Relaxed structures: K2LiFeF6

In K2LiFeF6, one F atom in 24 was replaced by O, Cl or Br. All runs used one cell of 40 atoms, in which the atoms and the lattice relaxed.

K2LiFeF6 (Fm-3m), spin-polarized, relaxed in HSE06:
{"group": "Fm-3m", "cell": {"a": 8.06}, "sites": [["F", "24e", 0, 0, 0.2592], ["Fe", "4b", 0, 0, 0.5], ["K", "8c", 0.25, 0.25, 0.25], ["Li", "4a", 0, 0, 0]]}

O substituting for F in K2LiFeF6 (Fm-3m), 1 in 24, spin-polarized, relaxed in HSE06:
{"group": "P4mm", "cell": {"a": 8.036, "c": 8.084}, "sites": [["F", "1a", 0, 0, 0.2596], ["F", "1a", 0, 0, 0.7396], ["F", "1b", 0.5, 0.5, 0.7307], ["F", "2c", 0, 0.5, 0.2396], ["F", "2c", 0, 0.5, 0.7602], ["F", "4e", 0, 0.2414, 0.4995], ["F", "4e", 0, 0.259, 0], ["F", "4f", 0.2429, 0.5, 0.999], ["F", "4f", 0.2588, 0.5, 0.506], ["Fe", "1a", 0, 0, 0.4996], ["Fe", "1b", 0.5, 0.5, 0.4912], ["Fe", "2c", 0, 0.5, 0.9997], ["K", "4d", 0.25, 0.25, 0.251], ["K", "4d", 0.2501, 0.2501, 0.7477], ["Li", "1a", 0, 0, 0.9996], ["Li", "1b", 0.5, 0.5, 0.9752], ["Li", "2c", 0, 0.5, 0.5017], ["O", "1b", 0.5, 0.5, 0.2899]]}

O substituting for F in K2LiFeF6 (Fm-3m), 1 in 24, spin-polarized, relaxed in PBEsol:
{"group": "P4mm", "cell": {"a": 7.989, "c": 7.971}, "sites": [["F", "1a", 0, 0, 0.2566], ["F", "1a", 0, 0, 0.7434], ["F", "1b", 0.5, 0.5, 0.7289], ["F", "2c", 0, 0.5, 0.2432], ["F", "2c", 0, 0.5, 0.757], ["F", "4e", 0, 0.2432, 0.4998], ["F", "4e", 0, 0.2574, 0.0001], ["F", "4f", 0.2447, 0.5, 0.9996], ["F", "4f", 0.2571, 0.5, 0.504], ["Fe", "1a", 0, 0, 0.5001], ["Fe", "1b", 0.5, 0.5, 0.4891], ["Fe", "2c", 0, 0.5, 0.9999], ["K", "4d", 0.2497, 0.2497, 0.2512], ["K", "4d", 0.2509, 0.2509, 0.7478], ["Li", "1a", 0, 0, 0.9994], ["Li", "1b", 0.5, 0.5, 0.9896], ["Li", "2c", 0, 0.5, 0.5003], ["O", "1b", 0.5, 0.5, 0.2827]]}

O substituting for F in K2LiFeF6 (Fm-3m), 1 in 24, spin-polarized, relaxed in r2SCAN:
{"group": "P4mm", "cell": {"a": 7.974, "c": 7.963}, "sites": [["F", "1a", 0, 0, 0.2567], ["F", "1a", 0, 0, 0.7435], ["F", "1b", 0.5, 0.5, 0.7299], ["F", "2c", 0, 0.5, 0.2432], ["F", "2c", 0, 0.5, 0.7569], ["F", "4e", 0, 0.2433, 0.4999], ["F", "4e", 0, 0.2572, 0.0001], ["F", "4f", 0.2446, 0.5, 0.9994], ["F", "4f", 0.2571, 0.5, 0.5042], ["Fe", "1a", 0, 0, 0.5003], ["Fe", "1b", 0.5, 0.5, 0.4887], ["Fe", "2c", 0, 0.5, 0.9999], ["K", "4d", 0.2495, 0.2495, 0.2511], ["K", "4d", 0.2508, 0.2508, 0.7481], ["Li", "1a", 0, 0, 0.9993], ["Li", "1b", 0.5, 0.5, 0.987], ["Li", "2c", 0, 0.5, 0.5006], ["O", "1b", 0.5, 0.5, 0.2825]]}

O substituting for F in K2LiFeF6 (Fm-3m), 1 in 24, spin-polarized, relaxed in r2SCAN+rVV10:
{"group": "P4mm", "cell": {"a": 7.922, "c": 7.899}, "sites": [["F", "1a", 0, 0, 0.2555], ["F", "1a", 0, 0, 0.7448], ["F", "1b", 0.5, 0.5, 0.7305], ["F", "2c", 0, 0.5, 0.2446], ["F", "2c", 0, 0.5, 0.7557], ["F", "4e", 0, 0.2443, 0.5], ["F", "4e", 0, 0.2561, 0.0001], ["F", "4f", 0.2456, 0.5, 0.9996], ["F", "4f", 0.2562, 0.5, 0.5038], ["Fe", "1a", 0, 0, 0.5004], ["Fe", "1b", 0.5, 0.5, 0.4881], ["Fe", "2c", 0, 0.5, 0.9999], ["K", "4d", 0.2493, 0.2493, 0.251], ["K", "4d", 0.2508, 0.2508, 0.7482], ["Li", "1a", 0, 0, 0.9994], ["Li", "1b", 0.5, 0.5, 0.9896], ["Li", "2c", 0, 0.5, 0.5003], ["O", "1b", 0.5, 0.5, 0.28]]}

Cl substituting for F in K2LiFeF6 (Fm-3m), 1 in 24, spin-polarized, relaxed in HSE06:
{"group": "P4mm", "cell": {"a": 8.004, "c": 8.626}, "sites": [["Cl", "1b", 0.5, 0.5, 0.2506], ["F", "1a", 0, 0, 0.284], ["F", "1a", 0, 0, 0.7363], ["F", "1b", 0.5, 0.5, 0.7455], ["F", "2c", 0, 0.5, 0.2146], ["F", "2c", 0, 0.5, 0.7629], ["F", "4e", 0, 0.2424, 0.5077], ["F", "4e", 0, 0.2551, 0.9924], ["F", "4f", 0.24, 0.5, 0.9818], ["F", "4f", 0.2575, 0.5, 0.5221], ["Fe", "1a", 0, 0, 0.5094], ["Fe", "1b", 0.5, 0.5, 0.5216], ["Fe", "2c", 0, 0.5, 0.9914], ["K", "4d", 0.236, 0.236, 0.2468], ["K", "4d", 0.2499, 0.2499, 0.7523], ["Li", "1a", 0, 0, 0.9661], ["Li", "1b", 0.5, 0.5, 0.9656], ["Li", "2c", 0, 0.5, 0.5353]]}

Cl substituting for F in K2LiFeF6 (Fm-3m), 1 in 24, spin-polarized, relaxed in PBEsol:
{"group": "P4mm", "cell": {"a": 7.968, "c": 8.433}, "sites": [["Cl", "1b", 0.5, 0.5, 0.2473], ["F", "1a", 0, 0, 0.2738], ["F", "1a", 0, 0, 0.7381], ["F", "1b", 0.5, 0.5, 0.7472], ["F", "2c", 0, 0.5, 0.2246], ["F", "2c", 0, 0.5, 0.7609], ["F", "4e", 0, 0.2436, 0.5036], ["F", "4e", 0, 0.2538, 0.9964], ["F", "4f", 0.2414, 0.5, 0.9845], ["F", "4f", 0.2555, 0.5, 0.5194], ["Fe", "1a", 0, 0, 0.5061], ["Fe", "1b", 0.5, 0.5, 0.5186], ["Fe", "2c", 0, 0.5, 0.9945], ["K", "4d", 0.2368, 0.2368, 0.2479], ["K", "4d", 0.2494, 0.2494, 0.7519], ["Li", "1a", 0, 0, 0.9779], ["Li", "1b", 0.5, 0.5, 0.9671], ["Li", "2c", 0, 0.5, 0.5245]]}

Cl substituting for F in K2LiFeF6 (Fm-3m), 1 in 24, spin-polarized, relaxed in r2SCAN:
{"group": "P4mm", "cell": {"a": 7.963, "c": 8.411}, "sites": [["Cl", "1b", 0.5, 0.5, 0.2462], ["F", "1a", 0, 0, 0.2738], ["F", "1a", 0, 0, 0.7386], ["F", "1b", 0.5, 0.5, 0.7474], ["F", "2c", 0, 0.5, 0.2251], ["F", "2c", 0, 0.5, 0.7607], ["F", "4e", 0, 0.2435, 0.504], ["F", "4e", 0, 0.254, 0.9964], ["F", "4f", 0.2412, 0.5, 0.9841], ["F", "4f", 0.2555, 0.5, 0.5193], ["Fe", "1a", 0, 0, 0.5064], ["Fe", "1b", 0.5, 0.5, 0.5191], ["Fe", "2c", 0, 0.5, 0.9943], ["K", "4d", 0.2367, 0.2367, 0.2483], ["K", "4d", 0.249, 0.249, 0.7519], ["Li", "1a", 0, 0, 0.979], ["Li", "1b", 0.5, 0.5, 0.9668], ["Li", "2c", 0, 0.5, 0.5234]]}

Cl substituting for F in K2LiFeF6 (Fm-3m), 1 in 24, spin-polarized, relaxed in r2SCAN+rVV10:
{"group": "P4mm", "cell": {"a": 7.92, "c": 8.3}, "sites": [["Cl", "1b", 0.5, 0.5, 0.2441], ["F", "1a", 0, 0, 0.2693], ["F", "1a", 0, 0, 0.7398], ["F", "1b", 0.5, 0.5, 0.748], ["F", "2c", 0, 0.5, 0.23], ["F", "2c", 0, 0.5, 0.7597], ["F", "4e", 0, 0.2442, 0.5026], ["F", "4e", 0, 0.2534, 0.9981], ["F", "4f", 0.2419, 0.5, 0.9851], ["F", "4f", 0.2544, 0.5, 0.5176], ["Fe", "1a", 0, 0, 0.5053], ["Fe", "1b", 0.5, 0.5, 0.518], ["Fe", "2c", 0, 0.5, 0.9955], ["K", "4d", 0.2373, 0.2373, 0.2493], ["K", "4d", 0.2485, 0.2485, 0.7517], ["Li", "1a", 0, 0, 0.9855], ["Li", "1b", 0.5, 0.5, 0.9671], ["Li", "2c", 0, 0.5, 0.5173]]}

Br substituting for F in K2LiFeF6 (Fm-3m), 1 in 24, spin-polarized, relaxed in HSE06:
{"group": "P4mm", "cell": {"a": 8.007, "c": 8.851}, "sites": [["Br", "1b", 0.5, 0.5, 0.2513], ["F", "1a", 0, 0, 0.2918], ["F", "1a", 0, 0, 0.7347], ["F", "1b", 0.5, 0.5, 0.749], ["F", "2c", 0, 0.5, 0.205], ["F", "2c", 0, 0.5, 0.7646], ["F", "4e", 0, 0.2421, 0.5101], ["F", "4e", 0, 0.2542, 0.9895], ["F", "4f", 0.2395, 0.5, 0.9768], ["F", "4f", 0.2576, 0.5, 0.5326], ["Fe", "1a", 0, 0, 0.5127], ["Fe", "1b", 0.5, 0.5, 0.531], ["Fe", "2c", 0, 0.5, 0.9876], ["K", "4d", 0.2298, 0.2298, 0.2412], ["K", "4d", 0.2501, 0.2501, 0.7525], ["Li", "1a", 0, 0, 0.9557], ["Li", "1b", 0.5, 0.5, 0.9594], ["Li", "2c", 0, 0.5, 0.5445]]}

Br substituting for F in K2LiFeF6 (Fm-3m), 1 in 24, spin-polarized, relaxed in PBEsol:
{"group": "P4mm", "cell": {"a": 7.961, "c": 8.671}, "sites": [["Br", "1b", 0.5, 0.5, 0.2479], ["F", "1a", 0, 0, 0.2831], ["F", "1a", 0, 0, 0.7362], ["F", "1b", 0.5, 0.5, 0.7495], ["F", "2c", 0, 0.5, 0.2138], ["F", "2c", 0, 0.5, 0.7629], ["F", "4e", 0, 0.2437, 0.5061], ["F", "4e", 0, 0.2526, 0.9932], ["F", "4f", 0.2411, 0.5, 0.979], ["F", "4f", 0.2552, 0.5, 0.529], ["Fe", "1a", 0, 0, 0.5099], ["Fe", "1b", 0.5, 0.5, 0.5269], ["Fe", "2c", 0, 0.5, 0.9908], ["K", "4d", 0.2303, 0.2303, 0.2437], ["K", "4d", 0.25, 0.25, 0.7523], ["Li", "1a", 0, 0, 0.9643], ["Li", "1b", 0.5, 0.5, 0.9605], ["Li", "2c", 0, 0.5, 0.5365]]}

Br substituting for F in K2LiFeF6 (Fm-3m), 1 in 24, spin-polarized, relaxed in r2SCAN:
{"group": "P4mm", "cell": {"a": 7.957, "c": 8.651}, "sites": [["Br", "1b", 0.5, 0.5, 0.2464], ["F", "1a", 0, 0, 0.2839], ["F", "1a", 0, 0, 0.7369], ["F", "1b", 0.5, 0.5, 0.7491], ["F", "2c", 0, 0.5, 0.214], ["F", "2c", 0, 0.5, 0.7625], ["F", "4e", 0, 0.2436, 0.5069], ["F", "4e", 0, 0.2528, 0.9932], ["F", "4f", 0.2409, 0.5, 0.978], ["F", "4f", 0.2552, 0.5, 0.5287], ["Fe", "1a", 0, 0, 0.5106], ["Fe", "1b", 0.5, 0.5, 0.5271], ["Fe", "2c", 0, 0.5, 0.9904], ["K", "4d", 0.2301, 0.2301, 0.2447], ["K", "4d", 0.2496, 0.2496, 0.7523], ["Li", "1a", 0, 0, 0.9652], ["Li", "1b", 0.5, 0.5, 0.96], ["Li", "2c", 0, 0.5, 0.5358]]}

Br substituting for F in K2LiFeF6 (Fm-3m), 1 in 24, spin-polarized, relaxed in r2SCAN+rVV10:
{"group": "P4mm", "cell": {"a": 7.913, "c": 8.535}, "sites": [["Br", "1b", 0.5, 0.5, 0.2433], ["F", "1a", 0, 0, 0.2799], ["F", "1a", 0, 0, 0.7382], ["F", "1b", 0.5, 0.5, 0.7488], ["F", "2c", 0, 0.5, 0.2189], ["F", "2c", 0, 0.5, 0.7614], ["F", "4e", 0, 0.2444, 0.5054], ["F", "4e", 0, 0.2522, 0.995], ["F", "4f", 0.2417, 0.5, 0.9786], ["F", "4f", 0.2539, 0.5, 0.526], ["Fe", "1a", 0, 0, 0.5096], ["Fe", "1b", 0.5, 0.5, 0.5249], ["Fe", "2c", 0, 0.5, 0.992], ["K", "4d", 0.2307, 0.2307, 0.2473], ["K", "4d", 0.2492, 0.2492, 0.7523], ["Li", "1a", 0, 0, 0.9705], ["Li", "1b", 0.5, 0.5, 0.9598], ["Li", "2c", 0, 0.5, 0.5311]]}
